Relaxed structures: MgCdZnO3

Films of MgCdZnO3 with (11-20) faces were cut to different thicknesses. Each has the bulk's composition, and bare surfaces. Indices refer to the conventional cell of the ordered crystal (P3m1). The in-plane lattice was held at the bulk's, and all atoms relaxed.

The (11-20) surface of MgCdZnO3 (P3m1), 5.0 Å film, relaxed in PBEsol (VASP):
18
Lattice="8.325 0 0 0 5.747 0 0 0 16.3181" pbc="T T F"
O 0.969 4.751 6.332
O 6.107 2.792 6.549
Cd 8.173 3.027 6.524
O 3.527 0.848 6.625
Mg 2.824 4.844 6.655
Zn 5.343 1.114 6.808
O 0.862 1.939 8.159
Mg 2.812 1.891 8.159
O 3.501 3.764 8.159
Zn 5.487 3.799 8.159
Cd 0.095 5.676 8.159
O 6.201 5.651 8.159
Zn 5.343 1.114 9.51
O 3.527 0.848 9.693
Mg 2.824 4.844 9.664
O 6.107 2.792 9.769
Cd 8.173 3.027 9.794
O 0.969 4.751 9.986

The (11-20) surface of MgCdZnO3 (P3m1), 6.6 Å film, relaxed in PBEsol (VASP):
24
Lattice="8.325 0 0 0 5.747 0 0 0 17.9772" pbc="T T F"
O 0.961 4.756 6.234
Cd 8.192 3.026 6.548
O 6.125 2.773 6.588
O 3.523 0.867 6.676
Mg 2.796 4.876 6.675
Zn 5.337 1.112 6.905
Cd 0.027 5.709 7.973
Zn 5.467 3.787 8.131
O 0.882 1.942 8.154
Mg 2.834 1.927 8.159
O 3.484 3.809 8.159
O 6.16 5.646 8.196
O 3.484 0.935 9.818
Zn 5.467 0.914 9.846
O 6.16 2.772 9.781
O 0.882 4.815 9.823
Mg 2.834 4.8 9.818
Cd 0.027 2.835 10.004
Zn 5.337 3.986 11.073
Mg 2.796 2.002 11.302
O 3.523 3.74 11.302
Cd 8.192 0.152 11.43
O 6.125 5.646 11.39
O 0.961 1.883 11.743

The (11-20) surface of MgCdZnO3 (P3m1), 8.3 Å film, relaxed in PBEsol (VASP):
30
Lattice="8.325 0 0 0 5.747 0 0 0 19.6363" pbc="T T F"
O 0.971 4.771 6.216
Cd 8.168 3.06 6.463
O 6.112 2.793 6.613
O 3.534 0.857 6.688
Mg 2.8 4.869 6.689
Zn 5.342 1.124 6.917
O 0.874 1.948 8.049
Cd 0.046 5.699 7.988
Mg 2.825 1.921 8.168
O 3.478 3.803 8.182
Zn 5.458 3.796 8.183
O 6.171 5.654 8.215
Zn 5.459 0.903 9.818
O 3.474 0.957 9.818
O 6.076 2.803 9.818
Cd 8.273 2.843 9.818
O 0.913 4.812 9.818
Mg 2.879 4.794 9.818
O 6.171 5.654 11.421
Mg 2.825 1.921 11.468
O 3.478 3.803 11.454
Zn 5.458 3.796 11.454
O 0.874 1.948 11.587
Cd 0.046 5.699 11.649
Zn 5.342 1.124 12.719
O 3.534 0.857 12.948
Mg 2.8 4.869 12.948
O 6.112 2.793 13.023
Cd 8.168 3.06 13.173
O 0.971 4.771 13.42

The (11-20) surface of MgCdZnO3 (P3m1), 10.0 Å film, relaxed in PBEsol (VASP):
36
Lattice="8.325 0 0 0 5.747 0 0 0 21.2954" pbc="T T F"
O 0.984 4.764 6.168
Cd 8.171 3.065 6.453
O 6.117 2.796 6.639
O 3.532 0.854 6.714
Mg 2.802 4.863 6.696
Zn 5.337 1.132 6.952
Cd 0.029 5.715 7.906
O 0.87 1.952 8.04
Mg 2.818 1.923 8.186
O 3.482 3.803 8.193
Zn 5.46 3.807 8.2
O 6.171 5.664 8.245
O 0.908 4.81 9.723
O 3.469 0.962 9.84
O 6.088 2.808 9.837
Cd 8.29 2.837 9.83
Mg 2.869 4.801 9.827
Zn 5.448 0.915 9.863
Zn 5.448 3.788 11.432
Mg 2.869 1.928 11.469
O 3.469 3.835 11.455
O 6.088 5.681 11.459
Cd 8.29 5.71 11.466
O 0.908 1.937 11.572
O 3.482 0.929 13.103
Zn 5.46 0.933 13.095
O 6.171 2.79 13.05
Mg 2.818 4.797 13.11
O 0.87 4.825 13.256
Cd 0.029 2.842 13.39
Zn 5.337 4.005 14.344
Mg 2.802 1.99 14.599
O 3.532 3.728 14.582
O 6.117 5.669 14.656
Cd 8.171 0.191 14.842
O 0.984 1.891 15.128
